Relaxed structures: OsO2F4

Biaxial strain was applied to OsO2F4 in the (0001) plane. Positive strain is tensile. Indices refer to the conventional cell of the ordered crystal (P61). The atoms and the rest of the lattice relaxed, so that the only stress is the imposed one.

OsO2F4 (P61), relaxed in r2SCAN+D3(BJ) (our DFT code):
{"group": "P6_1", "cell": {"a": 4.9, "c": 27.148}, "sites": [["F", "6a", 0.0309, 0.8688, 0.2956], ["F", "6a", 0.0351, 0.2639, 0.3741], ["F", "6a", 0.1407, 0.4693, 0.7039], ["F", "6a", 0.242, 0.6759, 0.9649], ["O", "6a", 0.162, 0.732, 0.5411], ["O", "6a", 0.2597, 0.5333, 0.1294], ["Os", "6a", 0.0211, 0.4608, 0.8349]]}

OsO2F4 (P61), relaxed in rVV10 (our DFT code):
{"group": "P6_1", "cell": {"a": 4.909, "c": 27.093}, "sites": [["F", "6a", 0.0322, 0.8738, 0.2949], ["F", "6a", 0.0365, 0.2587, 0.3748], ["F", "6a", 0.1358, 0.4723, 0.7048], ["F", "6a", 0.2354, 0.6678, 0.9641], ["O", "6a", 0.1601, 0.7305, 0.5417], ["O", "6a", 0.2562, 0.531, 0.1288], ["Os", "6a", 0.0184, 0.4603, 0.8349]]}

OsO2F4 (P61), relaxed in r2SCAN+rVV10+SOC (our DFT code):
{"group": "P6_1", "cell": {"a": 4.833, "c": 26.824}, "sites": [["F", "6a", 0.0311, 0.8736, 0.2951], ["F", "6a", 0.0359, 0.2609, 0.3745], ["F", "6a", 0.1361, 0.4693, 0.7043], ["F", "6a", 0.2387, 0.672, 0.9644], ["O", "6a", 0.1575, 0.7286, 0.5417], ["O", "6a", 0.2562, 0.5344, 0.129], ["Os", "6a", 0.0219, 0.4606, 0.8349]]}

OsO2F4 (P61), relaxed in HSE06+D3(BJ) (our DFT code):
{"group": "P6_1", "cell": {"a": 5.027, "c": 27.705}, "sites": [["F", "6a", 0.0224, 0.8581, 0.2967], ["F", "6a", 0.027, 0.2706, 0.373], ["F", "6a", 0.154, 0.4627, 0.703], ["F", "6a", 0.2596, 0.6956, 0.9658], ["O", "6a", 0.1661, 0.732, 0.54], ["O", "6a", 0.2675, 0.5405, 0.1306], ["Os", "6a", 0.0293, 0.4629, 0.8349]]}

OsO2F4 (P61), relaxed in LDA (SIESTA):
{"group": "P6_1", "cell": {"a": 4.678, "c": 25.991}, "sites": [["F", "6a", 0.0345, 0.8829, 0.2941], ["F", "6a", 0.0386, 0.2482, 0.3756], ["F", "6a", 0.1287, 0.4763, 0.7058], ["F", "6a", 0.2247, 0.6572, 0.9631], ["O", "6a", 0.1511, 0.7207, 0.5431], ["O", "6a", 0.2438, 0.5295, 0.1275], ["Os", "6a", 0.0171, 0.4614, 0.8349]]}

OsO2F4 (P61), +0.5% biaxial strain in the (0001) plane, relaxed in r2SCAN+D3(BJ) (our DFT code):
{"group": "P6_1", "cell": {"a": 4.925, "c": 27.105}, "sites": [["F", "6a", 0.0294, 0.8695, 0.2955], ["F", "6a", 0.0341, 0.2678, 0.3742], ["F", "6a", 0.1396, 0.4659, 0.7039], ["F", "6a", 0.247, 0.6788, 0.9648], ["O", "6a", 0.1599, 0.7325, 0.5412], ["O", "6a", 0.2631, 0.5368, 0.1295], ["Os", "6a", 0.022, 0.4584, 0.8349]]}

OsO2F4 (P61), +0.5% biaxial strain in the (0001) plane, relaxed in rVV10 (our DFT code):
{"group": "P6_1", "cell": {"a": 4.933, "c": 27.044}, "sites": [["F", "6a", 0.0282, 0.8731, 0.2949], ["F", "6a", 0.0329, 0.2607, 0.3748], ["F", "6a", 0.1366, 0.4683, 0.7048], ["F", "6a", 0.2414, 0.6733, 0.964], ["O", "6a", 0.1574, 0.7286, 0.5419], ["O", "6a", 0.2582, 0.5358, 0.1288], ["Os", "6a", 0.0219, 0.4596, 0.8349]]}

OsO2F4 (P61), +0.5% biaxial strain in the (0001) plane, relaxed in r2SCAN+rVV10+SOC (our DFT code):
{"group": "P6_1", "cell": {"a": 4.856, "c": 26.778}, "sites": [["F", "6a", 0.0265, 0.8746, 0.2951], ["F", "6a", 0.0319, 0.2644, 0.3745], ["F", "6a", 0.1353, 0.4633, 0.7043], ["F", "6a", 0.247, 0.678, 0.9643], ["O", "6a", 0.1524, 0.726, 0.5418], ["O", "6a", 0.2596, 0.5412, 0.129], ["Os", "6a", 0.0259, 0.4583, 0.8349]]}

OsO2F4 (P61), +0.5% biaxial strain in the (0001) plane, relaxed in HSE06+D3(BJ) (our DFT code):
{"group": "P6_1", "cell": {"a": 5.049, "c": 27.657}, "sites": [["F", "6a", 0.0327, 0.86, 0.2964], ["F", "6a", 0.0385, 0.2777, 0.3733], ["F", "6a", 0.1496, 0.4678, 0.703], ["F", "6a", 0.2539, 0.6859, 0.9658], ["O", "6a", 0.1726, 0.7439, 0.5399], ["O", "6a", 0.2607, 0.7284, 0.7974], ["Os", "6a", 0.0181, 0.4583, 0.8349]]}

OsO2F4 (P61), +0.5% biaxial strain in the (0001) plane, relaxed in LDA (SIESTA):
{"group": "P6_1", "cell": {"a": 4.703, "c": 25.904}, "sites": [["F", "6a", 0.0272, 0.8894, 0.2941], ["F", "6a", 0.0318, 0.257, 0.3756], ["F", "6a", 0.123, 0.4632, 0.7057], ["F", "6a", 0.2412, 0.6668, 0.9628], ["O", "6a", 0.1387, 0.7166, 0.5434], ["O", "6a", 0.2533, 0.546, 0.1275], ["Os", "6a", 0.0238, 0.4536, 0.8349]]}

OsO2F4 (P61), +1% biaxial strain in the (0001) plane, relaxed in r2SCAN+D3(BJ) (our DFT code):
{"group": "P6_1", "cell": {"a": 4.949, "c": 27.062}, "sites": [["F", "6a", 0.0305, 0.8684, 0.2954], ["F", "6a", 0.0354, 0.2703, 0.3743], ["F", "6a", 0.1401, 0.4664, 0.7039], ["F", "6a", 0.2476, 0.6792, 0.9648], ["O", "6a", 0.1614, 0.7354, 0.5412], ["O", "6a", 0.2647, 0.536, 0.1295], ["Os", "6a", 0.0205, 0.4576, 0.8349]]}

OsO2F4 (P61), +1% biaxial strain in the (0001) plane, relaxed in rVV10 (our DFT code):
{"group": "P6_1", "cell": {"a": 4.958, "c": 26.999}, "sites": [["F", "6a", 0.0289, 0.872, 0.2948], ["F", "6a", 0.0339, 0.2631, 0.3749], ["F", "6a", 0.137, 0.4685, 0.7047], ["F", "6a", 0.2423, 0.674, 0.9639], ["O", "6a", 0.1587, 0.7311, 0.5419], ["O", "6a", 0.2599, 0.5353, 0.1288], ["Os", "6a", 0.0207, 0.4588, 0.8349]]}

OsO2F4 (P61), +1% biaxial strain in the (0001) plane, relaxed in r2SCAN+rVV10+SOC (our DFT code):
{"group": "P6_1", "cell": {"a": 4.88, "c": 26.732}, "sites": [["F", "6a", 0.0268, 0.8731, 0.295], ["F", "6a", 0.0325, 0.2663, 0.3746], ["F", "6a", 0.1362, 0.4635, 0.7043], ["F", "6a", 0.248, 0.6792, 0.9642], ["O", "6a", 0.1538, 0.7281, 0.5418], ["O", "6a", 0.2609, 0.5407, 0.1291], ["Os", "6a", 0.0252, 0.4579, 0.8349]]}

OsO2F4 (P61), +1% biaxial strain in the (0001) plane, relaxed in HSE06+D3(BJ) (our DFT code):
{"group": "P6_1", "cell": {"a": 5.074, "c": 27.617}, "sites": [["F", "6a", 0.0351, 0.8596, 0.2963], ["F", "6a", 0.0407, 0.2807, 0.3734], ["F", "6a", 0.1495, 0.469, 0.7029], ["F", "6a", 0.2539, 0.6853, 0.9658], ["O", "6a", 0.1745, 0.7481, 0.5399], ["O", "6a", 0.2574, 0.7262, 0.7974], ["Os", "6a", 0.0155, 0.4568, 0.8349]]}

OsO2F4 (P61), +1% biaxial strain in the (0001) plane, relaxed in LDA (SIESTA):
{"group": "P6_1", "cell": {"a": 4.727, "c": 25.843}, "sites": [["F", "6a", 0.0274, 0.8871, 0.2939], ["F", "6a", 0.0323, 0.2583, 0.3757], ["F", "6a", 0.1245, 0.4639, 0.7057], ["F", "6a", 0.2415, 0.6679, 0.9627], ["O", "6a", 0.1407, 0.7188, 0.5435], ["O", "6a", 0.2539, 0.5447, 0.1275], ["Os", "6a", 0.023, 0.4539, 0.8349]]}

OsO2F4 (P61), +1.5% biaxial strain in the (0001) plane, relaxed in r2SCAN+D3(BJ) (our DFT code):
{"group": "P6_1", "cell": {"a": 4.974, "c": 27.016}, "sites": [["F", "6a", 0.0299, 0.8675, 0.2953], ["F", "6a", 0.0353, 0.2726, 0.3744], ["F", "6a", 0.1406, 0.4654, 0.7039], ["F", "6a", 0.2501, 0.6811, 0.9647], ["O", "6a", 0.1616, 0.7367, 0.5413], ["O", "6a", 0.2664, 0.5369, 0.1295], ["Os", "6a", 0.0205, 0.4567, 0.8349]]}

OsO2F4 (P61), +1.5% biaxial strain in the (0001) plane, relaxed in rVV10 (our DFT code):
{"group": "P6_1", "cell": {"a": 4.982, "c": 26.943}, "sites": [["F", "6a", 0.03, 0.8729, 0.2946], ["F", "6a", 0.0356, 0.2679, 0.3751], ["F", "6a", 0.1349, 0.4669, 0.7046], ["F", "6a", 0.2448, 0.6744, 0.9639], ["O", "6a", 0.1584, 0.7346, 0.542], ["O", "6a", 0.2635, 0.5365, 0.1289], ["Os", "6a", 0.019, 0.4557, 0.8349]]}

OsO2F4 (P61), +1.5% biaxial strain in the (0001) plane, relaxed in r2SCAN+rVV10+SOC (our DFT code):
{"group": "P6_1", "cell": {"a": 4.904, "c": 26.673}, "sites": [["F", "6a", 0.029, 0.8736, 0.2949], ["F", "6a", 0.0347, 0.2702, 0.3748], ["F", "6a", 0.1351, 0.4634, 0.7043], ["F", "6a", 0.2491, 0.6784, 0.9642], ["O", "6a", 0.1548, 0.7319, 0.5419], ["O", "6a", 0.264, 0.5403, 0.129], ["Os", "6a", 0.0226, 0.4555, 0.8349]]}

OsO2F4 (P61), +1.5% biaxial strain in the (0001) plane, relaxed in HSE06+D3(BJ) (our DFT code):
{"group": "P6_1", "cell": {"a": 5.099, "c": 27.574}, "sites": [["F", "6a", 0.0283, 0.8558, 0.2963], ["F", "6a", 0.0345, 0.279, 0.3734], ["F", "6a", 0.154, 0.4661, 0.7029], ["F", "6a", 0.2597, 0.6937, 0.9656], ["O", "6a", 0.1726, 0.7434, 0.54], ["O", "6a", 0.263, 0.7274, 0.7974], ["Os", "6a", 0.0217, 0.4594, 0.8349]]}

OsO2F4 (P61), +1.5% biaxial strain in the (0001) plane, relaxed in LDA (SIESTA):
{"group": "P6_1", "cell": {"a": 4.75, "c": 25.784}, "sites": [["F", "6a", 0.0299, 0.8869, 0.2937], ["F", "6a", 0.0356, 0.2629, 0.376], ["F", "6a", 0.1226, 0.4638, 0.7056], ["F", "6a", 0.2417, 0.6666, 0.9627], ["O", "6a", 0.1422, 0.7234, 0.5435], ["O", "6a", 0.2565, 0.5432, 0.1276], ["Os", "6a", 0.0199, 0.4516, 0.8349]]}

OsO2F4 (P61), +1.5% biaxial strain in the (0001) plane, other dimensions held, relaxed in r2SCAN+D3(BJ) (our DFT code):
{"group": "P6_1", "cell": {"a": 4.974, "c": 27.151}, "sites": [["F", "6a", 0.0329, 0.8853, 0.2954], ["F", "6a", 0.0386, 0.2908, 0.3742], ["F", "6a", 0.1223, 0.4503, 0.7037], ["F", "6a", 0.2648, 0.6781, 0.9649], ["O", "6a", 0.1471, 0.7402, 0.5411], ["O", "6a", 0.2673, 0.7155, 0.7964], ["Os", "6a", 0.0172, 0.4387, 0.8349]]}

OsO2F4 (P61), +1.5% biaxial strain in the (0001) plane, other dimensions held, relaxed in rVV10 (our DFT code):
{"group": "P6_1", "cell": {"a": 4.982, "c": 27.091}, "sites": [["F", "6a", 0.0315, 0.8885, 0.2948], ["F", "6a", 0.0377, 0.2836, 0.3749], ["F", "6a", 0.1193, 0.453, 0.7045], ["F", "6a", 0.2588, 0.6726, 0.964], ["O", "6a", 0.145, 0.7365, 0.5418], ["O", "6a", 0.2711, 0.7207, 0.7957], ["Os", "6a", 0.017, 0.4401, 0.8349]]}

OsO2F4 (P61), +1.5% biaxial strain in the (0001) plane, other dimensions held, relaxed in r2SCAN+rVV10+SOC (our DFT code):
{"group": "P6_1", "cell": {"a": 4.904, "c": 26.816}, "sites": [["F", "6a", 0.0311, 0.8885, 0.2951], ["F", "6a", 0.0372, 0.2855, 0.3746], ["F", "6a", 0.1198, 0.4502, 0.7041], ["F", "6a", 0.2618, 0.6761, 0.9644], ["O", "6a", 0.1424, 0.7343, 0.5417], ["O", "6a", 0.2738, 0.7208, 0.7959], ["Os", "6a", 0.0202, 0.4405, 0.8349]]}

OsO2F4 (P61), +1.5% biaxial strain in the (0001) plane, other dimensions held, relaxed in HSE06+D3(BJ) (our DFT code):
{"group": "P6_1", "cell": {"a": 5.099, "c": 27.66}, "sites": [["F", "6a", 0.0288, 0.8747, 0.2964], ["F", "6a", 0.0367, 0.2988, 0.3733], ["F", "6a", 0.134, 0.4478, 0.7027], ["F", "6a", 0.2777, 0.6923, 0.9656], ["O", "6a", 0.1554, 0.7453, 0.54], ["O", "6a", 0.2616, 0.7082, 0.7976], ["Os", "6a", 0.0202, 0.4401, 0.8349]]}

OsO2F4 (P61), +1.5% biaxial strain in the (0001) plane, other dimensions held, relaxed in LDA (SIESTA):
{"group": "P6_1", "cell": {"a": 4.75, "c": 25.96}, "sites": [["F", "6a", 0.0327, 0.8981, 0.2939], ["F", "6a", 0.0379, 0.2737, 0.3757], ["F", "6a", 0.1117, 0.4551, 0.7054], ["F", "6a", 0.25, 0.664, 0.9629], ["O", "6a", 0.134, 0.7259, 0.5433], ["O", "6a", 0.2679, 0.5517, 0.1278], ["Os", "6a", 0.0172, 0.4405, 0.8349]]}
